Relaxed structures: Zr5Se4

In Zr5Se4, a fraction x of the Se atoms was replaced by S. Every composition used one cell of 9 atoms with 4 of these sites, and the atoms and the lattice relaxed.

Zr5Se2S2 (C2/m), relaxed in PBEsol (Quantum ESPRESSO):
{"group": "C2/m", "cell": {"a": 14.4, "b": 3.563, "c": 9.897, "beta": 133.2}, "sites": [["S", "4i", 0.2499, 0, 0.1894], ["Se", "4i", 0.0557, 0, 0.3391], ["Zr", "2a", 0, 0, 0], ["Zr", "4i", 0.1314, 0.5, 0.9259], ["Zr", "4i", 0.1928, 0.5, 0.3216]]}

Zr5SeS3 (Cm), relaxed in PBEsol (Quantum ESPRESSO):
{"group": "Cm", "cell": {"a": 14.337, "b": 3.535, "c": 10.003, "beta": 134.04}, "sites": [["S", "2a", 0.059, 0, 0.3233], ["S", "2a", 0.2463, 0.5, 0.8103], ["S", "2a", 0.2557, 0, 0.1974], ["Se", "2a", 0.4422, 0.5, 0.6647], ["Zr", "2a", 0.1329, 0.5, 0.9322], ["Zr", "2a", 0.1929, 0.5, 0.3223], ["Zr", "2a", 0.298, 0, 0.6715], ["Zr", "2a", 0.3738, 0, 0.0795], ["Zr", "2a", 0.4992, 0.5, 0.9988]]}

Zr5S4 (I4/m), relaxed in PBEsol (Quantum ESPRESSO):
{"group": "I4/m", "cell": {"a": 10.099, "c": 3.511}, "sites": [["S", "8h", 0.0624, 0.2591, 0], ["Zr", "2a", 0, 0, 0], ["Zr", "8h", 0.127, 0.798, 0.5]]}
